In4Co (Ibam)

In4Co was modelled from Mg4Co (Ibam) by replacing Mg by In.

Method
Structure relaxed by PBEsol in our DFT code. Also run on that structure: the hybrid HSE06 (our DFT code). Relaxed separately: the machine-learned potential PET-OMat-S and r2SCAN (VASP).

Computing times, on virtual CPUs of a shared AMD EPYC server
Method | k-points | One run
PBEsol (our DFT code) | 6×6×6 | 61 s on 1 CPU
r2SCAN (VASP) | 6×6×6 | not given
r2SCAN-L (VASP) | 6×6×6 | not given
HSE06 (our DFT code) | 6×6×6 | 70 s on 8 CPUs
HSE12 (our DFT code) | 6×6×6 | 72 s on 8 CPUs
PET-OMat-S | n/a | under 1 s on 1 CPU
PBEsol+DMFT (w2dynamics) | 6×6×6 | not given
One run is the wall time to compute the 10-atom cell from scratch, at fixed geometry with those k-points, plus any analysis of its bands, orbitals and charges, which differs between methods. DMFT's k-points and times are for primitive cells, which can have fewer atoms, and one run covers its bands and all the iterations of its loop.

The cell's proportions changed by 29% as it relaxed. PBEsol: This metal's shear constants change too much with the k-mesh or smearing to give. The properties listed below are for a state with no moment on Co. HSE06 tends to make a metal's bands too wide and its moments too large, so a GGA is often nearer to measurement. The density of states is a broadened average over interpolated bands, and can be 20% or more from the value at the Fermi level itself.

Structure
{"space_group": "Ibam (No. 72)", "abc_angstrom": [6.918, 11.304, 5.532], "angles": [90, 90, 90], "sites": [["In", "8j", 0.398, 0.3137, 0], ["In", "8j", 0.3124, 0.0655, 0], ["Co", "4a", 0, 0, 0.25]]}

Properties
Property | PBEsol | HSE06 | PET-OMat-S | r2SCAN
Formation energy (eV/atom) | −0.004 | n/a | 0.011 | 0.008
Volume per atom (Å³) | 21.63 | n/a | 23.01 | 22.37
Bulk modulus (GPa) | 64 | n/a | 53 | n/a
Density of states at E_F (states/eV per atom) | 0.48 | 0.33 | n/a | 0.42
Highest phonon at Γ (cm⁻¹) | 231 | n/a | 217 | n/a

It has no band gap in PBEsol, and the states at the Fermi level are mainly Co d and In p. It has none in HSE06 or HSE12 either. Dynamical mean-field theory (PBEsol+DMFT in w2dynamics; U = 7.3 eV and J = 0.88 eV on Co d) describes the paramagnet at 600 K. Such results depend on U and J. The paramagnet is a Fermi liquid. It has a mass enhancement of 1.2 and no large unscreened d moment.

Stability
At 0 K, PBEsol finds no imaginary vibration at the zone centre, though PET-OMat-S finds a vibration that is very soft or unstable.